Relaxed structures: Ti4MoIr3

Films of Ti4MoIr3 with (100) faces were cut to different thicknesses. Each has the bulk's composition, and bare surfaces. Indices refer to the conventional cell of the ordered crystal (I4/mmm). On the cubic axes of the simpler crystal in which Mo and Ir aren't told apart, (100) is of the type {110}. The in-plane lattice was held at the bulk's, and all atoms relaxed.

Ti4MoIr3 (I4/mmm), relaxed in r2SCAN:
{"group": "I4/mmm", "cell": {"a": 4.404, "c": 12.316}, "sites": [["Ir", "2b", 0, 0, 0.5], ["Ir", "4e", 0, 0, 0.2518], ["Mo", "2a", 0, 0, 0], ["Ti", "8g", 0, 0.5, 0.1235]]}

The (100) surface of Ti4MoIr3 (I4/mmm), 4.4 Å film, relaxed in r2SCAN:
16
Lattice="12.318 0 0 0 4.4034 0 0 0 15.1878" pbc="T T F"
Ti 1.493 0 6.544
Ti 4.589 0 6.491
Ti 7.729 0 6.491
Ti 10.825 0 6.544
Mo 6.159 2.202 6.522
Ir 3.076 2.202 6.649
Ir 9.242 2.202 6.649
Ir 0 2.202 6.713
Ir 3.083 0 8.538
Ir 6.159 0 8.475
Ir 9.235 0 8.538
Ti 4.666 2.202 8.644
Ti 7.652 2.202 8.644
Mo 0 0 8.666
Ti 1.57 2.202 8.697
Ti 10.748 2.202 8.697

The (100) surface of Ti4MoIr3 (I4/mmm), 4.4 Å film, relaxed in PBEsol:
16
Lattice="12.2359 0 0 0 4.3756 0 0 0 15.1878" pbc="T T F"
Ti 1.485 0 6.54
Ti 4.561 0 6.498
Ti 7.674 0 6.498
Ti 10.751 0 6.54
Mo 6.118 2.188 6.552
Ir 0 2.188 6.701
Ir 3.055 2.188 6.656
Ir 9.181 2.188 6.656
Ir 3.063 0 8.532
Ir 6.118 0 8.487
Ir 9.173 0 8.532
Mo 0 0 8.636
Ti 4.633 2.188 8.648
Ti 7.603 2.188 8.648
Ti 1.556 2.188 8.69
Ti 10.679 2.188 8.69

The (100) surface of Ti4MoIr3 (I4/mmm), 6.6 Å film, relaxed in r2SCAN:
24
Lattice="12.318 0 0 0 4.4034 0 0 0 17.3756" pbc="T T F"
Ti 1.534 0 6.456
Ti 4.582 0 6.488
Ti 7.736 0 6.488
Ti 10.784 0 6.456
Mo 6.159 2.202 6.505
Ir 0 2.202 6.631
Ir 3.078 2.202 6.65
Ir 9.24 2.202 6.65
Mo 0 0 8.688
Ir 3.077 0 8.688
Ir 6.159 0 8.688
Ir 9.241 0 8.688
Ti 1.524 2.202 8.688
Ti 4.625 2.202 8.688
Ti 7.693 2.202 8.688
Ti 10.794 2.202 8.688
Ir 0 2.202 10.745
Ir 3.078 2.202 10.726
Ir 9.24 2.202 10.726
Ti 1.534 0 10.92
Ti 4.582 0 10.888
Ti 7.736 0 10.888
Ti 10.784 0 10.92
Mo 6.159 2.202 10.871

The (100) surface of Ti4MoIr3 (I4/mmm), 6.6 Å film, relaxed in PBEsol:
24
Lattice="12.2359 0 0 0 4.3756 0 0 0 17.3756" pbc="T T F"
Ti 1.519 0 6.471
Ti 4.559 0 6.5
Ti 7.677 0 6.5
Ti 10.717 0 6.471
Mo 6.118 2.188 6.529
Ir 0 2.188 6.636
Ir 3.06 2.188 6.657
Ir 9.176 2.188 6.657
Mo 0 0 8.688
Ir 3.056 0 8.688
Ir 6.118 0 8.688
Ir 9.18 0 8.688
Ti 1.514 2.188 8.688
Ti 4.597 2.188 8.688
Ti 7.639 2.188 8.688
Ti 10.722 2.188 8.688
Ir 0 2.188 10.74
Ir 3.06 2.188 10.718
Ir 9.176 2.188 10.718
Mo 6.118 2.188 10.846
Ti 1.519 0 10.905
Ti 4.559 0 10.876
Ti 7.677 0 10.876
Ti 10.717 0 10.905

The (100) surface of Ti4MoIr3 (I4/mmm), 8.8 Å film, relaxed in r2SCAN:
32
Lattice="12.318 0 0 0 4.4034 0 0 0 19.5634" pbc="T T F"
Ti 1.515 0 6.438
Ti 10.803 0 6.438
Ti 4.566 0 6.478
Ti 7.752 0 6.478
Mo 6.159 2.202 6.518
Ir 0 2.202 6.634
Ir 3.057 2.202 6.656
Ir 9.261 2.202 6.656
Ir 6.159 0 8.646
Ti 4.636 2.202 8.635
Ti 7.682 2.202 8.635
Mo 0 0 8.69
Ir 3.087 0 8.691
Ir 9.231 0 8.691
Ti 1.526 2.202 8.667
Ti 10.792 2.202 8.667
Ti 1.523 0 10.928
Ti 4.633 0 10.896
Ti 7.685 0 10.896
Ti 10.795 0 10.928
Ir 0 2.202 10.918
Ir 3.072 2.202 10.872
Mo 6.159 2.202 10.873
Ir 9.246 2.202 10.872
Ir 3.102 0 12.908
Ir 6.159 0 12.929
Ir 9.216 0 12.908
Mo 0 0 13.045
Ti 1.593 2.202 13.086
Ti 4.644 2.202 13.125
Ti 7.674 2.202 13.125
Ti 10.725 2.202 13.086

The (100) surface of Ti4MoIr3 (I4/mmm), 8.8 Å film, relaxed in PBEsol:
32
Lattice="12.2359 0 0 0 4.3756 0 0 0 19.5634" pbc="T T F"
Ti 1.502 0 6.459
Ti 4.541 0 6.494
Ti 7.695 0 6.494
Ti 10.734 0 6.459
Ir 0 2.188 6.646
Mo 6.118 2.188 6.556
Ir 3.038 2.188 6.668
Ir 9.198 2.188 6.668
Ti 4.607 2.188 8.648
Ti 7.629 2.188 8.648
Mo 0 0 8.692
Ir 3.065 0 8.696
Ir 6.118 0 8.655
Ir 9.171 0 8.696
Ti 1.517 2.188 8.676
Ti 10.719 2.188 8.676
Ti 1.511 0 10.915
Ti 4.601 0 10.887
Ti 7.635 0 10.887
Ti 10.725 0 10.915
Ir 0 2.188 10.908
Ir 3.053 2.188 10.867
Mo 6.118 2.188 10.871
Ir 9.183 2.188 10.867
Ir 3.08 0 12.896
Ir 6.118 0 12.917
Ir 9.156 0 12.896
Mo 0 0 13.007
Ti 1.577 2.188 13.07
Ti 4.616 2.188 13.105
Ti 7.619 2.188 13.105
Ti 10.659 2.188 13.07

The (100) surface of Ti4MoIr3 (I4/mmm), 10.9 Å film, relaxed in r2SCAN:
40
Lattice="12.318 0 0 0 4.4034 0 0 0 21.7513" pbc="T T F"
Ti 1.532 0 6.419
Ti 10.786 0 6.419
Ti 4.571 0 6.457
Ti 7.747 0 6.457
Mo 6.159 2.202 6.53
Ir 0 2.202 6.632
Ir 3.055 2.202 6.656
Ir 9.263 2.202 6.656
Ti 4.64 2.202 8.631
Ti 7.678 2.202 8.631
Mo 0 0 8.685
Ir 3.09 0 8.706
Ir 6.159 0 8.659
Ir 9.228 0 8.706
Ti 1.532 2.202 8.655
Ti 10.786 2.202 8.655
Ti 1.514 0 10.876
Ti 4.644 0 10.876
Ti 7.674 0 10.876
Ti 10.804 0 10.876
Ir 0 2.202 10.876
Ir 3.074 2.202 10.876
Mo 6.159 2.202 10.876
Ir 9.244 2.202 10.876
Ir 3.09 0 13.046
Ir 9.228 0 13.046
Mo 0 0 13.067
Ir 6.159 0 13.093
Ti 1.532 2.202 13.096
Ti 4.64 2.202 13.12
Ti 7.678 2.202 13.12
Ti 10.786 2.202 13.096
Ir 0 2.202 15.12
Ir 3.055 2.202 15.096
Ir 9.263 2.202 15.096
Mo 6.159 2.202 15.221
Ti 1.532 0 15.332
Ti 4.571 0 15.294
Ti 7.747 0 15.294
Ti 10.786 0 15.332

The (100) surface of Ti4MoIr3 (I4/mmm), 10.9 Å film, relaxed in PBEsol:
40
Lattice="12.2359 0 0 0 4.3756 0 0 0 21.7513" pbc="T T F"
Ti 1.518 0 6.445
Ti 10.718 0 6.445
Ti 4.546 0 6.483
Ti 7.69 0 6.483
Ir 0 2.188 6.649
Mo 6.118 2.188 6.568
Ir 3.036 2.188 6.677
Ir 9.199 2.188 6.677
Mo 0 0 8.693
Ir 3.067 0 8.712
Ir 6.118 0 8.671
Ir 9.169 0 8.712
Ti 1.521 2.188 8.672
Ti 4.609 2.188 8.652
Ti 7.626 2.188 8.652
Ti 10.715 2.188 8.672
Ti 1.504 0 10.876
Ti 4.613 0 10.876
Ti 7.623 0 10.876
Ti 10.732 0 10.876
Ir 0 2.188 10.876
Ir 3.055 2.188 10.876
Mo 6.118 2.188 10.876
Ir 9.181 2.188 10.876
Ir 3.067 0 13.039
Ir 9.169 0 13.039
Mo 0 0 13.058
Ir 6.118 0 13.08
Ti 1.521 2.188 13.079
Ti 4.609 2.188 13.099
Ti 7.626 2.188 13.099
Ti 10.715 2.188 13.079
Ir 0 2.188 15.102
Ir 3.036 2.188 15.074
Ir 9.199 2.188 15.074
Mo 6.118 2.188 15.183
Ti 1.518 0 15.306
Ti 4.546 0 15.269
Ti 7.69 0 15.269
Ti 10.718 0 15.306
